Relaxed structures: TiSnS3Se

One point defect at a time was put into a sheet of TiSnS3Se: S vacancy (site 4 of 6); Sn-on-Ti antisite (next to 4 S and 2 Se); Se vacancy (next to 2 Sn and 1 Ti). The perfect cell has 36 atoms. Its lattice was held, and the atoms relaxed.

A sheet of TiSnS3Se, relaxed in HSE06:
36
Lattice="10.7425 0 0 0 12.4784 0 0 0 16.122" pbc="T T F"
Se 1.79 10.224 6.511
Se 5.371 10.224 6.511
Se 8.952 10.224 6.511
S 0 1.019 6.639
S 3.581 1.019 6.639
S 7.162 1.019 6.639
Se 1.79 4.373 6.625
Se 5.371 4.373 6.625
Se 8.952 4.373 6.625
S 0 7.207 6.89
S 3.581 7.207 6.89
S 7.162 7.207 6.89
Ti 0 9.226 8.049
Ti 3.581 9.226 8.049
Ti 7.162 9.226 8.049
Sn 0 3.136 8.099
Sn 3.581 3.136 8.099
Sn 7.162 3.136 8.099
Sn 1.79 12.415 8.094
Sn 5.371 12.415 8.094
Sn 8.952 12.415 8.094
Ti 1.79 6.37 8.387
Ti 5.371 6.37 8.387
Ti 8.952 6.37 8.387
S 1.79 8.426 9.512
S 5.371 8.426 9.512
S 8.952 8.426 9.512
S 0 11.307 9.489
S 3.581 11.307 9.489
S 7.162 11.307 9.489
S 1.79 2.087 9.563
S 5.371 2.087 9.563
S 8.952 2.087 9.563
S 0 5.32 9.62
S 3.581 5.32 9.62
S 7.162 5.32 9.62

A sheet of TiSnS3Se, relaxed in PBEsol:
36
Lattice="10.6636 0 0 0 12.392 0 0 0 16.122" pbc="T T F"
Se 1.777 10.146 6.474
Se 5.332 10.146 6.474
Se 8.886 10.146 6.474
S 0 1.012 6.62
S 3.555 1.012 6.62
S 7.109 1.012 6.62
Se 1.777 4.383 6.627
Se 5.332 4.383 6.627
Se 8.886 4.383 6.627
S 0 7.119 6.886
S 3.555 7.119 6.886
S 7.109 7.119 6.886
Ti 0 9.142 8.003
Ti 3.555 9.142 8.003
Ti 7.109 9.142 8.003
Sn 0 3.116 8.105
Sn 3.555 3.116 8.105
Sn 7.109 3.116 8.105
Sn 1.777 12.32 8.104
Sn 5.332 12.32 8.104
Sn 8.886 12.32 8.104
Ti 1.777 6.351 8.424
Ti 5.332 6.351 8.424
Ti 8.886 6.351 8.424
S 1.777 8.408 9.499
S 5.332 8.408 9.499
S 8.886 8.408 9.499
S 0 11.19 9.499
S 3.555 11.19 9.499
S 7.109 11.19 9.499
S 1.777 2.069 9.595
S 5.332 2.069 9.595
S 8.886 2.069 9.595
S 0 5.291 9.643
S 3.555 5.291 9.643
S 7.109 5.291 9.643

A sheet of TiSnS3Se, relaxed in r2SCAN:
36
Lattice="10.7851 0 0 0 12.536 0 0 0 16.122" pbc="T T F"
Se 1.798 10.281 6.502
Se 5.393 10.281 6.502
Se 8.988 10.281 6.502
S 0 1.024 6.636
S 3.595 1.024 6.636
S 7.19 1.024 6.636
Se 1.798 4.386 6.621
Se 5.393 4.386 6.621
Se 8.988 4.386 6.621
S 0 7.235 6.882
S 3.595 7.235 6.882
S 7.19 7.235 6.882
Ti 0 9.264 8.03
Ti 3.595 9.264 8.03
Ti 7.19 9.264 8.03
Sn 0 3.148 8.104
Sn 3.595 3.148 8.104
Sn 7.19 3.148 8.104
Sn 1.798 12.476 8.104
Sn 5.393 12.476 8.104
Sn 8.988 12.476 8.104
Ti 1.798 6.405 8.395
Ti 5.393 6.405 8.395
Ti 8.988 6.405 8.395
S 1.798 8.469 9.506
S 5.393 8.469 9.506
S 8.988 8.469 9.506
S 0 11.357 9.496
S 3.595 11.357 9.496
S 7.19 11.357 9.496
S 1.798 2.098 9.581
S 5.393 2.098 9.581
S 8.988 2.098 9.581
S 0 5.341 9.622
S 3.595 5.341 9.622
S 7.19 5.341 9.622

A neutral S vacancy (site 4 of 6) in a sheet of TiSnS3Se, 36-atom cell, spin-polarized, relaxed in HSE06:
35
Lattice="10.7425 0 0 0 12.4784 0 0 0 16.122" pbc="T T F"
S 3.597 1.02 6.541
S 7.145 1.02 6.541
Se 5.371 10.163 6.546
S 0 1.025 6.627
Se 1.784 4.427 6.57
Se 5.371 4.365 6.596
Se 8.959 4.427 6.57
Se 1.716 10.166 6.654
Se 9.026 10.166 6.654
S 3.5 7.203 6.856
S 7.242 7.203 6.856
Sn 3.606 3.106 8.016
Sn 7.137 3.106 8.016
Sn 0 3.181 8.05
Sn 1.84 12.445 8.014
Sn 5.371 12.362 8.028
Sn 8.902 12.445 8.014
Ti 5.371 6.564 8.197
Ti 3.635 9.197 8.212
Ti 7.107 9.197 8.212
Ti 0 9.636 8.42
Ti 2.091 6.189 8.455
Ti 8.651 6.189 8.455
S 0 5.387 9.386
S 5.371 2.034 9.496
S 1.808 2.116 9.49
S 8.934 2.116 9.49
S 1.688 8.268 9.462
S 9.055 8.268 9.462
S 3.552 11.361 9.483
S 7.19 11.361 9.483
S 3.705 5.275 9.662
S 7.038 5.275 9.662
S 5.371 8.411 9.679
S 0 11.473 9.694

A neutral S vacancy (site 4 of 6) in a sheet of TiSnS3Se, 36-atom cell, spin-polarized, relaxed in PBEsol:
35
Lattice="10.6636 0 0 0 12.392 0 0 0 16.122" pbc="T T F"
S 3.561 1.031 6.486
S 7.103 1.031 6.486
S 0 1.024 6.556
Se 5.332 4.397 6.589
Se 1.781 4.491 6.555
Se 8.883 4.491 6.555
Se 1.729 10.038 6.637
Se 5.332 10.037 6.591
Se 8.935 10.038 6.637
S 3.535 7.171 6.863
S 7.129 7.171 6.863
Sn 3.569 3.089 8.017
Sn 7.094 3.089 8.017
Sn 0 3.172 8.019
Sn 5.332 12.275 7.981
Sn 1.819 12.351 7.977
Sn 8.845 12.351 7.977
Ti 5.332 6.441 8.255
Ti 3.587 9.099 8.288
Ti 7.076 9.099 8.288
Ti 0 9.563 8.41
Ti 2.085 6.179 8.465
Ti 8.579 6.179 8.465
S 0 5.374 9.383
S 5.332 1.996 9.5
S 1.783 2.083 9.492
S 8.88 2.083 9.492
S 1.658 8.225 9.495
S 9.006 8.225 9.495
S 3.524 11.249 9.478
S 7.14 11.249 9.478
S 3.694 5.22 9.685
S 6.969 5.22 9.685
S 5.332 8.371 9.709
S 0 11.406 9.677

A neutral S vacancy (site 4 of 6) in a sheet of TiSnS3Se, 36-atom cell, spin-polarized, relaxed in r2SCAN:
35
Lattice="10.7851 0 0 0 12.536 0 0 0 16.122" pbc="T T F"
S 3.611 1.029 6.531
S 7.175 1.029 6.531
S 0 1.042 6.606
Se 5.393 4.381 6.586
Se 1.801 4.453 6.566
Se 8.984 4.453 6.566
Se 1.731 10.215 6.641
Se 5.393 10.209 6.554
Se 9.054 10.215 6.641
S 3.532 7.256 6.856
S 7.253 7.256 6.856
Sn 3.618 3.122 8.03
Sn 7.167 3.122 8.03
Sn 5.393 12.427 8.023
Sn 1.842 12.511 8.006
Sn 8.943 12.511 8.006
Sn 0 3.21 8.05
Ti 5.393 6.518 8.244
Ti 3.649 9.225 8.217
Ti 7.136 9.225 8.217
Ti 0 9.68 8.412
Ti 2.112 6.228 8.452
Ti 8.673 6.228 8.452
S 0 5.434 9.377
S 5.393 2.029 9.509
S 1.808 2.12 9.501
S 8.977 2.12 9.501
S 1.701 8.323 9.462
S 9.084 8.323 9.462
S 3.563 11.403 9.478
S 7.222 11.403 9.478
S 3.715 5.263 9.68
S 7.07 5.263 9.68
S 5.393 8.479 9.666
S 0 11.533 9.682

A neutral Sn-on-Ti antisite (next to 4 S and 2 Se) in a sheet of TiSnS3Se, 36-atom cell, relaxed in HSE06:
36
Lattice="10.7425 0 0 0 12.4784 0 0 0 16.122" pbc="T T F"
Se 1.964 10.288 6.448
Se 8.779 10.288 6.448
S 0 1.047 6.604
S 3.623 1.041 6.621
S 7.12 1.041 6.621
Se 1.8 4.36 6.629
Se 5.371 4.394 6.605
Se 8.942 4.36 6.629
Se 5.371 10.209 6.566
S 0 7.097 6.855
S 3.582 7.219 6.918
S 7.161 7.219 6.918
Sn 0 9.354 7.888
Sn 1.817 12.447 8.033
Sn 8.926 12.447 8.033
Sn 0 3.143 8.104
Sn 3.585 3.135 8.095
Sn 7.157 3.135 8.095
Sn 5.371 12.415 8.124
Ti 3.647 9.192 8.155
Ti 7.096 9.192 8.155
Ti 5.371 6.304 8.371
Ti 1.796 6.355 8.406
Ti 8.947 6.355 8.406
S 1.793 2.068 9.55
S 8.949 2.068 9.55
S 1.834 8.392 9.547
S 8.909 8.392 9.547
S 3.568 11.335 9.504
S 7.174 11.335 9.504
S 0 11.37 9.458
S 5.371 2.1 9.564
S 0 5.298 9.645
S 3.592 5.283 9.629
S 7.151 5.283 9.629
S 5.371 8.37 9.589

A neutral Sn-on-Ti antisite (next to 4 S and 2 Se) in a sheet of TiSnS3Se, 36-atom cell, relaxed in PBEsol:
36
Lattice="10.6636 0 0 0 12.392 0 0 0 16.122" pbc="T T F"
Se 2.005 10.204 6.409
Se 8.659 10.204 6.409
S 3.605 1.036 6.578
S 7.058 1.036 6.578
S 0 1.052 6.569
Se 1.78 4.376 6.636
Se 5.332 4.423 6.589
Se 8.883 4.376 6.636
Se 5.332 10.114 6.552
S 0 6.995 6.85
S 3.545 7.152 6.927
S 7.118 7.152 6.927
Sn 0 9.289 7.803
Sn 1.805 12.352 8.013
Sn 8.858 12.352 8.013
Sn 0 3.123 8.12
Sn 3.56 3.11 8.078
Sn 7.103 3.11 8.078
Sn 5.332 12.316 8.117
Ti 3.635 9.104 8.173
Ti 7.029 9.104 8.173
Ti 5.332 6.268 8.399
Ti 1.786 6.337 8.459
Ti 8.877 6.337 8.459
S 0 11.266 9.448
S 3.538 11.241 9.512
S 7.125 11.241 9.512
S 1.788 2.038 9.569
S 8.875 2.038 9.569
S 5.332 2.086 9.575
S 3.565 5.241 9.647
S 7.099 5.241 9.647
S 5.332 8.314 9.621
S 1.811 8.374 9.554
S 8.853 8.374 9.554
S 0 5.27 9.682

A neutral Sn-on-Ti antisite (next to 4 S and 2 Se) in a sheet of TiSnS3Se, 36-atom cell, relaxed in r2SCAN:
36
Lattice="10.7851 0 0 0 12.536 0 0 0 16.122" pbc="T T F"
Se 1.963 10.338 6.443
Se 8.822 10.338 6.443
S 0 1.049 6.596
S 3.636 1.046 6.612
S 7.149 1.046 6.612
Se 1.805 4.376 6.622
Se 5.393 4.41 6.599
Se 8.98 4.376 6.622
Se 5.393 10.266 6.557
S 0 7.135 6.85
S 3.595 7.25 6.911
S 7.191 7.25 6.911
Sn 0 9.397 7.902
Sn 1.825 12.503 8.037
Sn 8.96 12.503 8.037
Sn 3.598 3.146 8.094
Sn 7.187 3.146 8.094
Sn 0 3.15 8.102
Ti 3.665 9.231 8.143
Ti 7.12 9.231 8.143
Sn 5.393 12.476 8.128
Ti 5.393 6.336 8.375
Ti 1.798 6.386 8.414
Ti 8.987 6.386 8.414
S 1.84 8.435 9.549
S 8.945 8.435 9.549
S 0 11.431 9.475
S 3.584 11.388 9.509
S 7.201 11.388 9.509
S 1.801 2.077 9.561
S 5.393 2.111 9.576
S 8.984 2.077 9.561
S 0 5.317 9.647
S 3.604 5.303 9.628
S 7.181 5.303 9.628
S 5.393 8.411 9.586

A neutral Se vacancy (next to 2 Sn and 1 Ti) in a sheet of TiSnS3Se, 36-atom cell, spin-polarized, relaxed in HSE06:
35
Lattice="10.7425 0 0 0 12.4784 0 0 0 16.122" pbc="T T F"
Se 5.396 10.205 6.497
Se 8.927 10.205 6.497
Se 1.79 10.252 6.521
S 7.162 1.054 6.63
Se 5.241 4.305 6.591
Se 9.083 4.305 6.591
S 0.004 1.1 6.694
S 3.577 1.1 6.694
S 7.162 7.217 6.72
S 0.117 7.25 6.884
S 3.464 7.25 6.884
Ti 3.692 9.299 8.041
Ti 10.631 9.299 8.041
Sn 1.79 12.377 8.032
Sn 7.162 3.177 8.071
Ti 7.162 9.031 8.149
Sn 5.391 12.37 8.068
Sn 8.932 12.37 8.068
Ti 5.412 6.378 8.237
Ti 8.912 6.378 8.237
Sn 3.734 3.075 8.342
Sn 10.589 3.075 8.342
Ti 1.79 6.63 8.48
S 7.162 11.276 9.444
S 0.064 5.284 9.51
S 3.516 5.284 9.51
S 7.162 5.263 9.545
S 5.336 8.419 9.532
S 8.988 8.419 9.532
S 0.015 11.322 9.491
S 3.566 11.322 9.491
S 1.79 2.093 9.555
S 1.79 8.511 9.605
S 5.469 2.01 9.651
S 8.855 2.01 9.651

A neutral Se vacancy (next to 2 Sn and 1 Ti) in a sheet of TiSnS3Se, 36-atom cell, spin-polarized, relaxed in PBEsol (doubtful):
35
Lattice="10.6636 0 0 0 12.392 0 0 0 16.122" pbc="T T F"
Se 1.777 10.102 6.496
Se 5.353 10.096 6.499
Se 8.865 10.096 6.499
S 7.109 1.05 6.575
S 0.011 1.129 6.63
S 3.544 1.129 6.63
Se 5.202 4.344 6.582
Se 9.016 4.344 6.582
S 7.109 7.139 6.761
S 0.107 7.145 6.903
S 3.448 7.145 6.903
Sn 7.109 3.152 8.044
Sn 1.777 12.279 7.978
Sn 5.337 12.29 8.025
Sn 8.881 12.29 8.025
Ti 3.628 9.196 8.085
Ti 10.591 9.196 8.085
Ti 5.38 6.42 8.247
Ti 8.838 6.42 8.247
Ti 7.109 9.102 8.167
Sn 3.697 3.07 8.324
Sn 10.521 3.07 8.324
Ti 1.777 6.551 8.507
S 7.109 5.265 9.51
S 0.019 11.202 9.478
S 3.535 11.202 9.478
S 7.109 11.169 9.46
S 5.43 1.993 9.647
S 8.788 1.993 9.647
S 1.777 2.067 9.569
S 0.029 5.261 9.551
S 3.525 5.261 9.551
S 5.314 8.325 9.585
S 8.904 8.325 9.585
S 1.777 8.44 9.645

A neutral Se vacancy (next to 2 Sn and 1 Ti) in a sheet of TiSnS3Se, 36-atom cell, spin-polarized, relaxed in r2SCAN:
35
Lattice="10.7851 0 0 0 12.536 0 0 0 16.122" pbc="T T F"
Se 1.798 10.289 6.513
Se 5.415 10.256 6.498
Se 8.965 10.256 6.498
S 7.19 1.054 6.613
Se 5.27 4.345 6.588
Se 9.111 4.345 6.588
S 0.009 1.107 6.675
S 3.586 1.107 6.675
S 7.19 7.222 6.737
S 0.107 7.263 6.882
S 3.488 7.263 6.882
Ti 3.697 9.329 8.044
Ti 10.684 9.329 8.044
Sn 1.798 12.432 8.031
Sn 7.19 3.177 8.061
Sn 5.408 12.431 8.066
Sn 8.972 12.431 8.066
Ti 5.45 6.444 8.234
Ti 8.93 6.444 8.234
Ti 7.19 9.132 8.163
Sn 3.74 3.091 8.332
Sn 10.64 3.091 8.332
Ti 1.798 6.642 8.486
S 0.048 5.31 9.516
S 3.547 5.31 9.516
S 7.19 5.304 9.526
S 5.352 8.428 9.543
S 9.028 8.428 9.543
S 7.19 11.328 9.463
S 0.013 11.369 9.494
S 3.582 11.369 9.494
S 1.798 2.099 9.571
S 1.798 8.538 9.61
S 5.483 2.025 9.654
S 8.897 2.025 9.654
